Relaxed structures: YRhF6

In YRhF6, every Y atom was replaced by La or Lu. Each began in the structure of YRhF6, and the atoms and the lattice relaxed within its symmetry.

YRhF6 (R-3), relaxed in WC (GPAW):
{"group": "R-3", "cell": {"a": 5.515, "c": 14.369}, "sites": [["F", "18f", 0.017, 0.6096, 0.2468], ["Rh", "3b", 0, 0, 0.5], ["Y", "3a", 0, 0, 0]]}

YRhF6 (R-3), relaxed in r2SCAN-L (VASP) (doubtful: it relaxed to a cell whose proportions differ from the given one's by over 8%):
{"group": "R-3", "cell": {"a": 5.183, "c": 14.717}, "sites": [["F", "18f", 0.0069, 0.6949, 0.5801], ["Rh", "3b", 0, 0, 0.5], ["Y", "3a", 0, 0, 0]]}

YRhF6 (R-3), relaxed in rev-vdW-DF2 (CP2K) (doubtful: it relaxed to a cell whose proportions differ from the given one's by over 8%):
{"group": "R-3", "cell": {"a": 5.142, "c": 14.668}, "sites": [["F", "18f", 0.0061, 0.6902, 0.4196], ["Rh", "3b", 0, 0, 0.5], ["Y", "3a", 0, 0, 0]]}

LaRhF6 (R-3), relaxed in PBEsol (our DFT code):
{"group": "R-3", "cell": {"a": 5.71, "c": 14.839}, "sites": [["F", "18f", 0.0314, 0.617, 0.2437], ["La", "3a", 0, 0, 0], ["Rh", "3b", 0, 0, 0.5]]}

LaRhF6 (R-3), relaxed in rev-vdW-DF2 (CP2K) (doubtful: it relaxed to a cell whose proportions differ from the given one's by over 8%):
{"group": "R-3", "cell": {"a": 5.258, "c": 15.174}, "sites": [["F", "18f", 0.0135, 0.377, 0.0888], ["La", "3a", 0, 0, 0], ["Rh", "3b", 0, 0, 0.5]]}

LuRhF6 (R-3), relaxed in WC (GPAW):
{"group": "R-3", "cell": {"a": 5.358, "c": 14.317}, "sites": [["F", "18f", 0.0156, 0.3872, 0.2475], ["Lu", "3a", 0, 0, 0], ["Rh", "3b", 0, 0, 0.5]]}

LuRhF6 (R-3), relaxed in r2SCAN-L (VASP):
{"group": "R-3", "cell": {"a": 5.166, "c": 14.552}, "sites": [["F", "18f", 0.0108, 0.6951, 0.5808], ["Lu", "3a", 0, 0, 0], ["Rh", "3b", 0, 0, 0.5]]}

LaRhF6 (R-3), held on the lattice of YRhF6, relaxed in PBEsol (our DFT code):
{"group": "R-3", "cell": {"a": 5.498, "c": 14.316}, "sites": [["F", "18f", 0.0016, 0.7069, 0.5781], ["La", "3a", 0, 0, 0], ["Rh", "3b", 0, 0, 0.5]]}

LaRhF6 (R-3), held on the lattice of YRhF6, relaxed in r2SCAN (our DFT code):
{"group": "R-3", "cell": {"a": 5.272, "c": 14.602}, "sites": [["F", "18f", 0.0145, 0.6359, 0.0885], ["La", "3a", 0, 0, 0], ["Rh", "3b", 0, 0, 0.5]]}

LaRhF6 (R-3), held on the lattice of YRhF6, relaxed in r2SCAN-L (VASP) (doubtful: it relaxed to a cell whose proportions differ from the given one's by over 8%):
{"group": "R-3", "cell": {"a": 5.183, "c": 14.716}, "sites": [["F", "18f", 0.0055, 0.3789, 0.0879], ["La", "3a", 0, 0, 0], ["Rh", "3b", 0, 0, 0.5]]}

LaRhF6 (R-3), held on the lattice of YRhF6, relaxed in rev-vdW-DF2 (CP2K) (doubtful: it relaxed to a cell whose proportions differ from the given one's by over 8%):
{"group": "R-3", "cell": {"a": 5.141, "c": 14.669}, "sites": [["F", "18f", 0.0035, 0.3871, 0.9122], ["La", "3a", 0, 0, 0], ["Rh", "3b", 0, 0, 0.5]]}
